Computed properties of TaVS5 (C2/m)

This crystal was modelled from TaVO5 (C2/m; itself made from Ta2O5 by substitution) by replacing O by S.

Method
Structure relaxed by PBE in a DFT program. Relaxed separately: the machine-learned potential PET-MAD-S 1.6.

Computing times, on virtual CPUs of a shared Intel Xeon (Granite Rapids) server
Method | k-points | One run
PBE | 5×5×4 | 87 s on 4 CPUs
HSE06 | 3×3×2 | 9.2 min on 2 CPUs
PET-MAD-S 1.6 | n/a | under 1 s on 1 CPU
One run is the wall time to compute the 14-atom cell from scratch, at fixed geometry with those k-points, plus any analysis of its bands, orbitals and charges, which differs between methods.

The cell's proportions changed by 78% as it relaxed. A machine-learned potential finds that this structure, once disturbed, distorts and gains at least 83 meV per atom. The formation energy's elemental references include the S8 molecule.

Structure
The crystal is monoclinic (C2/m). Its primitive cell in extended XYZ format, in Å:
14
Lattice="6.9677 -3.8922 0.9577 6.9677 3.8922 0.9577 -1.8766 0 7.2915" pbc="T T T"
S 7.318 2.03 6.974
S 4.74 2.03 2.233
S 3.83 0 7.085
S 8.229 0 2.122
S -0.938 0 3.646
S 7.318 -2.03 6.974
S 4.74 -2.03 2.233
S 10.901 0 8.104
S 1.158 0 1.103
S 6.029 0 4.603
V -0.923 0 5.893
V 12.981 0 3.314
Ta 6.119 0 6.957
Ta 5.94 0 2.25

Properties
Band gap (eV): PBE gives 0.08
Formation energy (eV/atom): PBE gives −0.629
Volume per atom (Å³): PBE gives 29.25, PET-MAD-S 1.6 gives 27.67

Stability
At 0 K, PET-MAD-S 1.6 finds it unstable against strain.